ErMnSi (Pnma)

The starting structure is Materials Project mp-19738.

VASP relaxed the atoms and the lattice in PBE, with PBE PAW potentials (Si, Mn_pv, Er_3), a 520 eV cutoff, Gaussian smearing of 0.1 eV and 4×7×4 k-points along the computed cell's own vectors. The spins are collinear and spin–orbit coupling is left out, so no moment has an orbital part. An atom's moment is the part within a sphere round it, so the atoms' moments needn't add up to the cell's. In a test, such moments on V to Ni lay typically 0.2 to 0.4 μB from measured ordered moments. In a test, a search of spin orders like the one below ended with antiparallel spins for three in four known antiferromagnets, and with parallel ones for seven in eight ferromagnets.

Computing times, on virtual CPUs of a shared server
Method | k-points | Work | Runs | Total CPU time
PBE (VASP) | 4×7×4 | 1 cell of 12 atoms, relaxed | 9 | 5.4 h
A total includes any relaxation, mostly from another method's geometry, and further runs for band edges, spin states, other properties or references, whose cells and meshes can differ.

The 4f electrons of Er are frozen in the core, as in Er³⁺, so no computed moment includes theirs. By Hund's rules the free ion has 9 μB, from spin and orbit together, and a crystal's field can lower that. The PBE formation energy is against the pure elements, each relaxed by the same method, and has no fitted corrections. In a test on known compounds, such values lay typically 0.05 eV per atom from measured enthalpies, and over 0.18 in one case of ten. It doesn't show whether the crystal is stable against other compounds.

Net spin moment of the 12-atom cell, without the 4f electrons of Er: PBE gives 0.00 μB
Formation energy: PBE gives −0.550 eV/atom
Volume: PBE gives 17.96 Å³ per atom

In PBE the state given has antiparallel spins that cancel, and no gap or one of under 0.1 eV. Its spins started with sizes of 4 μB on Mn. The crystal was first relaxed from a start with parallel spins, and two other patterns of signs were then tried at that geometry. The lower lay 70 meV per atom of Mn below the first state, so it was relaxed in its turn and is the one given. The first had parallel spins, with a net moment of 9.17 μB for this cell. An order that wasn't tried may lie lower. The relaxation kept the symmetry of the atoms and their starting spins. Any distortions of under 0.02 Å were then averaged out.

The crystal is orthorhombic (Pnma). Its 12-atom cell in fractional coordinates:
a, b, c = 6.888, 4.076, 7.674 Å; α, β, γ = 90°, 90°, 90°
Si 0.2853 0.25 0.8881
Si 0.7147 0.75 0.1119
Si 0.7853 0.25 0.6119
Si 0.2147 0.75 0.3881
Mn 0.8545 0.75 0.4372
Mn 0.1455 0.25 0.5628
Mn 0.3545 0.75 0.0628
Mn 0.6455 0.25 0.9372
Er 0.0126 0.25 0.1862
Er 0.9874 0.75 0.8138
Er 0.5126 0.25 0.3138
Er 0.4874 0.75 0.6862

Spin moments in μB, without the 4f electrons of Er, in the same order of atoms:
PBE: 0.00 0.00 0.00 0.00 2.91 −2.91 2.91 −2.91 −0.05 0.05 −0.05 0.05